Relaxed structures: Sr2Rh3PtGa4

One point defect at a time was put into Sr2Rh3PtGa4: Ga vacancy (site 2 of 3); Pt-on-Ga antisite (site 2 of 3); Rh vacancy (5-fold site). The perfect cell has 30 atoms. Its lattice was held, and the atoms relaxed.

Sr2Rh3PtGa4 (P-4m2), relaxed in r2SCAN:
{"group": "P-4m2", "cell": {"a": 4.304, "c": 10.289}, "sites": [["Ga", "1c", 0.5, 0.5, 0.5], ["Ga", "1d", 0, 0, 0.5], ["Ga", "2g", 0, 0.5, 0.1277], ["Pt", "1b", 0.5, 0.5, 0], ["Rh", "1a", 0, 0, 0], ["Rh", "2g", 0, 0.5, 0.3751], ["Sr", "2g", 0, 0.5, 0.7538]]}

Sr2Rh3PtGa4 (P-4m2), relaxed in PBEsol:
{"group": "P-4m2", "cell": {"a": 4.266, "c": 10.266}, "sites": [["Ga", "1c", 0.5, 0.5, 0.5], ["Ga", "1d", 0, 0, 0.5], ["Ga", "2g", 0, 0.5, 0.129], ["Pt", "1b", 0.5, 0.5, 0], ["Rh", "1a", 0, 0, 0], ["Rh", "2g", 0, 0.5, 0.3741], ["Sr", "2g", 0, 0.5, 0.7537]]}

Sr2Rh3PtGa4 (P-4m2), relaxed in r2SCAN+rVV10:
{"group": "P-4m2", "cell": {"a": 4.284, "c": 10.256}, "sites": [["Ga", "1c", 0.5, 0.5, 0.5], ["Ga", "1d", 0, 0, 0.5], ["Ga", "2g", 0, 0.5, 0.1281], ["Pt", "1b", 0.5, 0.5, 0], ["Rh", "1a", 0, 0, 0], ["Rh", "2g", 0, 0.5, 0.3746], ["Sr", "2g", 0, 0.5, 0.7538]]}

A neutral Ga vacancy (site 2 of 3) in Sr2Rh3PtGa4 (P-4m2), 30-atom cell, relaxed in r2SCAN:
{"group": "C222", "cell": {"a": 6.087, "b": 18.261, "c": 10.289}, "sites": [["Ga", "2c", 0, 0.5, 0.5], ["Ga", "4h", 0, 0.1642, 0.5], ["Ga", "4h", 0, 0.3346, 0.5], ["Ga", "4k", 0.25, 0.25, 0.1288], ["Ga", "8l", 0.2481, 0.4162, 0.8705], ["Pt", "2b", 0, 0.5, 0], ["Pt", "4g", 0, 0.1666, 0], ["Rh", "2a", 0, 0, 0], ["Rh", "4g", 0, 0.3331, 0], ["Rh", "4k", 0.25, 0.25, 0.3783], ["Rh", "8l", 0.2479, 0.417, 0.6217], ["Sr", "4k", 0.25, 0.25, 0.7511], ["Sr", "8l", 0.2473, 0.0821, 0.2514]]}

A neutral Ga vacancy (site 2 of 3) in Sr2Rh3PtGa4 (P-4m2), 30-atom cell, relaxed in PBEsol:
{"group": "C222", "cell": {"a": 6.034, "b": 18.101, "c": 10.266}, "sites": [["Ga", "2c", 0, 0.5, 0.5], ["Ga", "4h", 0, 0.1652, 0.5], ["Ga", "4h", 0, 0.3368, 0.5], ["Ga", "4k", 0.25, 0.25, 0.13], ["Ga", "8l", 0.2488, 0.4163, 0.8674], ["Pt", "2b", 0, 0.5, 0], ["Pt", "4g", 0, 0.1664, 0], ["Rh", "2a", 0, 0, 0], ["Rh", "4g", 0, 0.3335, 0], ["Rh", "4k", 0.25, 0.25, 0.378], ["Rh", "8l", 0.2418, 0.08, 0.6198], ["Sr", "4k", 0.25, 0.25, 0.75], ["Sr", "8l", 0.2495, 0.0824, 0.251]]}

A neutral Ga vacancy (site 2 of 3) in Sr2Rh3PtGa4 (P-4m2), 30-atom cell, relaxed in r2SCAN+rVV10:
{"group": "C222", "cell": {"a": 6.059, "b": 18.176, "c": 10.256}, "sites": [["Ga", "2c", 0, 0.5, 0.5], ["Ga", "4h", 0, 0.1645, 0.5], ["Ga", "4h", 0, 0.3357, 0.5], ["Ga", "4k", 0.25, 0.25, 0.1294], ["Ga", "8l", 0.2483, 0.4162, 0.8695], ["Pt", "2b", 0, 0.5, 0], ["Pt", "4g", 0, 0.1666, 0], ["Rh", "2a", 0, 0, 0], ["Rh", "4g", 0, 0.3332, 0], ["Rh", "4k", 0.25, 0.25, 0.3785], ["Rh", "8l", 0.2476, 0.0817, 0.621], ["Sr", "4k", 0.25, 0.25, 0.7506], ["Sr", "8l", 0.2481, 0.0822, 0.2511]]}

A neutral Pt-on-Ga antisite (site 2 of 3) in Sr2Rh3PtGa4 (P-4m2), 30-atom cell, relaxed in r2SCAN:
{"group": "C222", "cell": {"a": 6.087, "b": 18.261, "c": 10.289}, "sites": [["Ga", "2c", 0, 0.5, 0.5], ["Ga", "4h", 0, 0.1616, 0.5], ["Ga", "4h", 0, 0.3331, 0.5], ["Ga", "4k", 0.25, 0.25, 0.1318], ["Ga", "8l", 0.2455, 0.4147, 0.875], ["Pt", "2b", 0, 0.5, 0], ["Pt", "2d", 0, 0, 0.5], ["Pt", "4g", 0, 0.1681, 0], ["Rh", "2a", 0, 0, 0], ["Rh", "4g", 0, 0.3308, 0], ["Rh", "4k", 0.25, 0.25, 0.3797], ["Rh", "8l", 0.2355, 0.4137, 0.6305], ["Sr", "4k", 0.25, 0.25, 0.7507], ["Sr", "8l", 0.2449, 0.0816, 0.2482]]}

A neutral Pt-on-Ga antisite (site 2 of 3) in Sr2Rh3PtGa4 (P-4m2), 30-atom cell, relaxed in PBEsol:
{"group": "C222", "cell": {"a": 6.034, "b": 18.101, "c": 10.266}, "sites": [["Ga", "2c", 0, 0.5, 0.5], ["Ga", "4h", 0, 0.1613, 0.5], ["Ga", "4h", 0, 0.3333, 0.5], ["Ga", "4k", 0.25, 0.25, 0.1339], ["Ga", "8l", 0.246, 0.4147, 0.8739], ["Pt", "2b", 0, 0.5, 0], ["Pt", "2d", 0, 0, 0.5], ["Pt", "4g", 0, 0.1684, 0], ["Rh", "2a", 0, 0, 0], ["Rh", "4g", 0, 0.3305, 0], ["Rh", "4k", 0.25, 0.25, 0.3792], ["Rh", "8l", 0.2362, 0.4141, 0.6317], ["Sr", "4k", 0.25, 0.25, 0.7501], ["Sr", "8l", 0.2453, 0.0815, 0.2481]]}

A neutral Pt-on-Ga antisite (site 2 of 3) in Sr2Rh3PtGa4 (P-4m2), 30-atom cell, relaxed in r2SCAN+rVV10:
{"group": "C222", "cell": {"a": 6.059, "b": 18.176, "c": 10.256}, "sites": [["Ga", "2c", 0, 0.5, 0.5], ["Ga", "4h", 0, 0.1615, 0.5], ["Ga", "4h", 0, 0.3331, 0.5], ["Ga", "4k", 0.25, 0.25, 0.1325], ["Ga", "8l", 0.2456, 0.4147, 0.8747], ["Pt", "2b", 0, 0.5, 0], ["Pt", "2d", 0, 0, 0.5], ["Pt", "4g", 0, 0.1682, 0], ["Rh", "2a", 0, 0, 0], ["Rh", "4g", 0, 0.3307, 0], ["Rh", "4k", 0.25, 0.25, 0.3795], ["Rh", "8l", 0.2355, 0.4138, 0.6311], ["Sr", "4k", 0.25, 0.25, 0.7506], ["Sr", "8l", 0.2449, 0.0815, 0.2481]]}

A neutral Rh vacancy (5-fold site) in Sr2Rh3PtGa4 (P-4m2), 30-atom cell, relaxed in r2SCAN:
29
Lattice="4.3043 4.3043 0 -4.3043 8.6085 0 0 0 10.2892" pbc="T T T"
Rh 0.006 4.338 0.011
Pt 2.114 6.449 0.017
Pt -2.114 10.768 0.017
Rh -0.006 12.879 0.011
Ga -2.144 8.601 1.308
Ga 2.144 8.616 1.308
Ga 2.152 4.304 1.368
Sr 0 2.152 2.521
Sr -0.002 6.457 2.522
Sr 0.002 10.76 2.522
Rh -2.145 4.295 3.859
Rh 2.152 4.304 3.936
Rh -2.16 8.617 3.859
Ga -0.019 4.297 5.115
Ga 2.162 6.475 5.116
Ga -4.285 8.616 5.115
Ga 0 8.609 5.15
Ga -2.162 10.742 5.116
Ga -2.152 6.456 5.152
Rh 0.026 6.431 6.402
Rh -0.026 10.786 6.402
Sr -2.148 4.298 7.749
Sr -2.156 8.615 7.749
Sr 2.152 4.304 7.754
Ga 0 6.454 8.935
Ga 0 10.763 8.935
Ga 0 2.152 9.138
Pt -2.152 6.456 10.261
Rh 0 8.609 10.258

A neutral Rh vacancy (5-fold site) in Sr2Rh3PtGa4 (P-4m2), 30-atom cell, relaxed in PBEsol:
29
Lattice="4.2665 4.2665 0 -4.2665 8.533 0 0 0 10.2663" pbc="T T T"
Rh -0.001 4.302 0.001
Pt 2.092 6.4 0.006
Pt -2.092 10.666 0.006
Rh 0.001 12.764 0.001
Ga -2.12 8.521 1.325
Ga 2.12 8.545 1.325
Ga 2.133 4.267 1.36
Sr 0 2.133 2.484
Sr 0.009 6.389 2.542
Sr -0.009 10.677 2.542
Rh -2.125 4.258 3.853
Rh 2.133 4.267 3.905
Rh -2.141 8.541 3.853
Ga 0.011 0.065 5.13
Ga 2.067 2.123 5.131
Ga -0.011 4.202 5.13
Ga 2.2 6.41 5.131
Ga 0 8.533 5.148
Ga -2.133 6.4 5.151
Rh 0.044 6.356 6.375
Rh -0.044 10.71 6.375
Sr 2.133 4.267 7.747
Sr -2.132 8.534 7.729
Sr 2.132 8.532 7.729
Ga -0.005 6.401 8.887
Ga 0.005 10.664 8.887
Ga 0 2.133 9.077
Pt -2.133 6.4 10.238
Rh 0 8.533 10.234

A neutral Rh vacancy (5-fold site) in Sr2Rh3PtGa4 (P-4m2), 30-atom cell, relaxed in r2SCAN+rVV10:
29
Lattice="4.2842 4.2842 0 -4.2842 8.5683 0 0 0 10.2557" pbc="T T T"
Rh 0.002 4.318 0.006
Pt 2.103 6.423 0.011
Pt -2.103 10.714 0.011
Rh -0.002 12.819 0.006
Ga -2.131 8.558 1.31
Ga 2.131 8.579 1.31
Ga 2.142 4.284 1.359
Sr 0 2.142 2.493
Sr 0.006 6.418 2.531
Sr -0.006 10.718 2.531
Rh -2.136 4.277 3.847
Rh -2.148 8.575 3.847
Rh 2.142 4.284 3.916
Ga 0.017 0.05 5.115
Ga 2.09 2.126 5.117
Ga -0.017 4.234 5.115
Ga -2.142 6.426 5.143
Ga 2.195 6.442 5.117
Ga 0 8.568 5.14
Rh 0.04 6.386 6.368
Rh -0.04 10.75 6.368
Sr -2.139 4.279 7.722
Sr 2.142 4.284 7.732
Sr -2.145 8.573 7.722
Ga -0.002 6.426 8.892
Ga 0.002 10.711 8.892
Ga 0 2.142 9.088
Pt -2.142 6.426 10.226
Rh 0 8.568 10.223
